Relaxed structures: LaBiFe2O6

Biaxial strain was applied to LaBiFe2O6 in the (11-20) plane. Positive strain is tensile. The atoms and the rest of the lattice relaxed, so that the only stress is the imposed one.

LaBiFe2O6 (R3), -1.5% biaxial strain in the (11-20) plane, spin-polarized, relaxed in PBE (VASP):
10
Lattice="-2.7291 -3.9496 2.8419 -5.5409 -0.0696 0.0004 -2.7287 -3.9507 -2.8431" pbc="T T T"
O -3.998 -2.373 -1.591
O -6.817 -2.456 -1.307
O -4.396 -5.761 -1.152
Bi -10.692 -7.745 0
Fe -8.142 -5.913 -0.005
La -5.351 -3.873 0.014
Fe -2.7 -1.97 0.005
O -2.821 -3.972 0.428
O -4.41 -1.778 1.182
O -5.668 -4.009 2.422

LaBiFe2O6 (R3), -3% biaxial strain in the (11-20) plane, spin-polarized, relaxed in PBE (VASP):
10
Lattice="-2.6809 -3.8881 2.8698 -5.4565 -0.0686 -0.0126 -2.6938 -3.892 -2.8875" pbc="T T T"
O -3.942 -2.334 -1.619
O -6.721 -2.421 -1.362
O -4.321 -5.661 -1.189
Bi -10.556 -7.645 -0.019
Fe -8.017 -5.834 -0.029
La -5.294 -3.828 0.016
Fe -2.643 -1.941 0.009
O -2.767 -3.904 0.425
O -4.334 -1.733 1.191
O -5.562 -3.943 2.427

LaBiFe2O6 (R3), -4.5% biaxial strain in the (11-20) plane, spin-polarized, relaxed in PBE (VASP):
10
Lattice="-2.6337 -3.8262 2.8994 -5.3721 -0.0675 -0.0222 -2.658 -3.8335 -2.9305" pbc="T T T"
O -3.889 -2.3 -1.642
O -6.628 -2.389 -1.416
O -4.246 -5.559 -1.224
Bi -10.422 -7.544 -0.031
Fe -7.892 -5.753 -0.049
La -5.229 -3.778 0.02
Fe -2.583 -1.909 0.011
O -2.713 -3.839 0.426
O -4.259 -1.69 1.203
O -5.458 -3.877 2.435

LaBiFe2O6 (R3), -4.5% biaxial strain in the (11-20) plane, other dimensions held, spin-polarized, relaxed in PBE (VASP):
10
Lattice="-2.6458 -3.8299 2.8089 -5.3721 -0.0675 0 -2.6458 -3.8299 -2.8089" pbc="T T T"
O -3.877 -2.299 -1.546
O -6.612 -2.353 -1.325
O -4.219 -5.571 -1.163
Bi -10.441 -7.566 0
Fe -7.905 -5.748 -0.005
La -5.242 -3.793 0.018
Fe -2.594 -1.903 0.007
O -2.713 -3.837 0.431
O -4.242 -1.694 1.188
O -5.474 -3.873 2.395
